Orthorhombic Y3FeAs3 from first principles

The starting structure is that of Sr3AlSb3 (Cmce), with Al replaced by Fe, Sb replaced by As, and Sr replaced by Y.

Method
VASP relaxed the atoms and the lattice in PBE, with PBE PAW potentials (Fe_pv, As, Y_sv), a 520 eV cutoff, Gaussian smearing of 0.1 eV and 5×5×2 k-points along the computed cell's own vectors. The spins are collinear and spin–orbit coupling is left out, so no moment has an orbital part. An atom's moment is the part within a sphere round it, so the atoms' moments needn't add up to the cell's. In a test, such moments on V to Ni lay typically 0.2 to 0.4 μB from measured ordered moments. In a test, a search of spin orders like the one below ended with antiparallel spins for three in four known antiferromagnets, and with parallel ones for seven in eight ferromagnets.

Computing times, on virtual CPUs of a shared Intel Xeon server
Method | k-points | Work | Runs | Total CPU time
PBE (VASP) | 5×5×2 | 1 cell of 28 atoms, relaxed | 6 | 15 h
A total includes any relaxation, mostly from another method's geometry, and further runs for band edges, spin states, other properties or references, whose cells and meshes can differ.

The PBE formation energy is against the pure elements, each relaxed by the same method, and has no fitted corrections. In a test on known compounds, such values lay typically 0.05 eV per atom from measured enthalpies, and over 0.18 in one case of ten. It doesn't show whether the crystal is stable against other compounds.

Structure
The crystal is orthorhombic, Cmce (No. 64), with a = 17.626 Å, b = 6.013 Å, c = 11.954 Å. These and the sites are of the conventional cell, and the computed one has 28 atoms.

Element | Site | Position | Spin moment in PBE (μB)
Fe | 8d | 0.0737, 0, 0 | 1.96
As | 8f | 0, 0.2588, 0.3849 | 0.03
As | 16g | 0.1635, 0.2290, 0.1193 | 0.01
Y | 8f | 0, 0.2944, 0.1468 | 0.01
Y | 16g | 0.3284, 0.2229, 0.1307 | −0.03

Results
Property | Method and value
Net spin moment of the 28-atom cell | PBE gives 8.18 μB
Formation energy | PBE gives −1.131 eV/atom
Volume | PBE gives 22.62 Å³ per atom

In PBE the state given has parallel spins, and no gap or one of under 0.1 eV. Its spins started with sizes of 3 μB on Fe. The crystal was first relaxed from a start with parallel spins, and two other patterns of signs were then tried at that geometry. The first state is the one given. The nearest other had antiparallel spins that cancel, and lay within 1 meV per atom of Fe of it, above or below. So small a difference leaves the true order open. The relaxation kept the symmetry of the atoms and their starting spins. Any distortions of under 0.02 Å were then averaged out.